Relaxed structures: SiF4

In SiF4, every Si atom was replaced by Ge or Sn. Each began in the structure of SiF4, and the atoms and the lattice relaxed within its symmetry.

SiF4 (I-43m), relaxed in rVV10 (Quantum ESPRESSO) (doubtful: two programs disagree under rVV10):
{"group": "I-43m", "cell": {"a": 5.318}, "sites": [["F", "8c", 0.1723, 0.1723, 0.1723], ["Si", "2a", 0, 0, 0]]}

SiF4 (I-43m), relaxed in LDA (SIESTA):
{"group": "I-43m", "cell": {"a": 4.928}, "sites": [["F", "8c", 0.1851, 0.1851, 0.1851], ["Si", "2a", 0, 0, 0]]}

GeF4 (I-43m), relaxed in HSE06+D3 (VASP):
{"group": "I-43m", "cell": {"a": 5.476}, "sites": [["F", "8c", 0.1782, 0.1782, 0.1782], ["Ge", "2a", 0, 0, 0]]}

GeF4 (I-43m), relaxed in rVV10 (Quantum ESPRESSO):
{"group": "I-43m", "cell": {"a": 5.367}, "sites": [["F", "8c", 0.1856, 0.1856, 0.1856], ["Ge", "2a", 0, 0, 0]]}

GeF4 (I-43m), relaxed in r2SCAN+D3(BJ) (our DFT code):
{"group": "I-43m", "cell": {"a": 5.328}, "sites": [["F", "8c", 0.1832, 0.1832, 0.1832], ["Ge", "2a", 0, 0, 0]]}

GeF4 (I-43m), relaxed in LDA (SIESTA):
{"group": "I-43m", "cell": {"a": 5.021}, "sites": [["F", "8c", 0.1968, 0.1968, 0.1968], ["Ge", "2a", 0, 0, 0]]}

SnF4 (I-43m), unstable to distortion according to a learned potential, relaxed in HSE06+D3 (VASP) (doubtful: two programs disagree under rVV10):
{"group": "I-43m", "cell": {"a": 5.171}, "sites": [["F", "8c", 0.2129, 0.2129, 0.2129], ["Sn", "2a", 0, 0, 0]]}

SnF4 (I-43m), unstable to distortion according to a learned potential, relaxed in rVV10 (Quantum ESPRESSO) (doubtful: two programs disagree under rVV10):
{"group": "I-43m", "cell": {"a": 5.173}, "sites": [["F", "8c", 0.2173, 0.2173, 0.2173], ["Sn", "2a", 0, 0, 0]]}

SnF4 (I-43m), unstable to distortion according to a learned potential, relaxed in r2SCAN+D3(BJ) (our DFT code) (doubtful: two programs disagree under rVV10):
{"group": "I-43m", "cell": {"a": 5.076}, "sites": [["F", "8c", 0.2178, 0.2178, 0.2178], ["Sn", "2a", 0, 0, 0]]}

SnF4 (I-43m), unstable to distortion according to a learned potential, relaxed in PBEsol+D3 (GPAW):
{"group": "I-43m", "cell": {"a": 5.071}, "sites": [["F", "8c", 0.2181, 0.2181, 0.2181], ["Sn", "2a", 0, 0, 0]]}

SnF4 (I-43m), unstable to distortion according to a learned potential, relaxed in LDA (SIESTA):
{"group": "I-43m", "cell": {"a": 4.955}, "sites": [["F", "8c", 0.2269, 0.2269, 0.2269], ["Sn", "2a", 0, 0, 0]]}
